Relaxed structures: Ti2SiGe

In Ti2SiGe, every Ti atom was replaced by Zr or Ta. Each began in the structure of Ti2SiGe, and the atoms and the lattice relaxed within its symmetry.

Ti2SiGe (Immm), relaxed in PBE (Quantum ESPRESSO):
{"group": "Immm", "cell": {"a": 3.662, "b": 4.453, "c": 7.579}, "sites": [["Ge", "2b", 0, 0.5, 0.5], ["Si", "2d", 0, 0.5, 0], ["Ti", "4i", 0, 0, 0.2548]]}

Ti2SiGe (Immm), relaxed in AM05 (VASP):
{"group": "Immm", "cell": {"a": 3.63, "b": 4.323, "c": 7.544}, "sites": [["Ge", "2a", 0, 0, 0], ["Si", "2c", 0, 0, 0.5], ["Ti", "4j", 0, 0.5, 0.2454]]}

Zr2SiGe (Immm), unstable to distortion according to a learned potential, relaxed in PBE (Quantum ESPRESSO):
{"group": "Immm", "cell": {"a": 3.956, "b": 4.989, "c": 7.661}, "sites": [["Ge", "2d", 0, 0.5, 0], ["Si", "2b", 0, 0.5, 0.5], ["Zr", "4i", 0, 0, 0.2474]]}

Ta2SiGe (Immm), unstable to distortion according to a learned potential, relaxed in r2SCAN (VASP):
{"group": "Immm", "cell": {"a": 3.591, "b": 4.755, "c": 7.57}, "sites": [["Ge", "2b", 0, 0.5, 0.5], ["Si", "2d", 0, 0.5, 0], ["Ta", "4i", 0, 0, 0.2585]]}

Ta2SiGe (Immm), unstable to distortion according to a learned potential, relaxed in PBE (Quantum ESPRESSO):
{"group": "Immm", "cell": {"a": 3.602, "b": 4.777, "c": 7.64}, "sites": [["Ge", "2b", 0, 0.5, 0.5], ["Si", "2d", 0, 0.5, 0], ["Ta", "4i", 0, 0, 0.2589]]}

Ta2SiGe (Immm), unstable to distortion according to a learned potential, relaxed in AM05 (VASP):
{"group": "Immm", "cell": {"a": 3.56, "b": 4.689, "c": 7.593}, "sites": [["Ge", "2b", 0, 0.5, 0.5], ["Si", "2d", 0, 0.5, 0], ["Ta", "4i", 0, 0, 0.2575]]}

Zr2SiGe (Immm), held on the lattice of Ti2SiGe, relaxed in r2SCAN (VASP):
{"group": "Immm", "cell": {"a": 3.649, "b": 4.425, "c": 7.553}, "sites": [["Ge", "2b", 0, 0.5, 0.5], ["Si", "2d", 0, 0.5, 0], ["Zr", "4i", 0, 0, 0.254]]}

Zr2SiGe (Immm), held on the lattice of Ti2SiGe, relaxed in PBE (Quantum ESPRESSO):
{"group": "Immm", "cell": {"a": 3.661, "b": 4.453, "c": 7.579}, "sites": [["Ge", "2b", 0, 0.5, 0.5], ["Si", "2d", 0, 0.5, 0], ["Zr", "4i", 0, 0, 0.2543]]}
